ScGaAl2N4 (P3m1)

ScGaAl2N4 was built from GaAlN2 (P3m1; itself made from GaN by substitution) by making a 2 + 2 superlattice of Ga and In (0001) planes, then replacing In by Sc.

Method
Quantum ESPRESSO relaxed the cell in PBEsol, with GBRV 1.5 ultrasoft PBEsol pseudopotentials, cutoffs of 50 Ry for the orbitals and 400 Ry for the density, and Gaussian smearing of 0.02 eV. That geometry also served for AM05 (VASP). A copy was also relaxed with the machine-learned potential SevenNet-0.

Computing times, on virtual CPUs of a shared server
Method | k-points | One run
PBEsol (Quantum ESPRESSO) | 9×9×1 | 1.7 min on 6 CPUs
AM05 (VASP) | 9×9×1 | not given
SevenNet-0 | n/a | under 1 s on 1 CPU
One run is the wall time to compute the 16-atom cell from scratch, at fixed geometry with those k-points, plus any analysis of its bands, orbitals and charges, which differs between methods.

Structure
data_ScGaAl2N4
_symmetry_space_group_name_H-M 'P3m1'
_symmetry_Int_Tables_number 156
_cell_length_a 3.215
_cell_length_b 3.215
_cell_length_c 20.722
_cell_angle_alpha 90
_cell_angle_beta 90
_cell_angle_gamma 120
loop_
_atom_site_label
_atom_site_fract_x
_atom_site_fract_y
_atom_site_fract_z
N1 0.3333 0.6667 0.0346
N2 0.3333 0.6667 0.2916
N3 0.3333 0.6667 0.5335
N4 0.3333 0.6667 0.7765
N5 0 0 0.1524
N6 0 0 0.4084
N7 0 0 0.6516
N8 0 0 0.8956
Al1 0.3333 0.6667 0.1253
Al2 0.3333 0.6667 0.3825
Al3 0.3333 0.6667 0.6255
Al4 0.3333 0.6667 0.8685
Sc1 0 0 0.9986
Sc2 0 0 0.2553
Ga1 0 0 0.5035
Ga2 0 0 0.7467

Properties
Property | Method and value
Band gap (eV) | PBEsol gives 2.85, AM05 gives 2.88
Formation energy (eV/atom) | PBEsol gives −1.282, SevenNet-0 gives −1.229
Volume per atom (Å³) | PBEsol gives 11.60, SevenNet-0 gives 11.83
Bulk modulus (GPa) | SevenNet-0 gives 177

In PBEsol the gap is indirect; the valence edge is mainly N p; the conduction edge is mainly Sc d.

Stability
At 0 K, SevenNet-0 finds no imaginary vibration in a supercell of 64 atoms.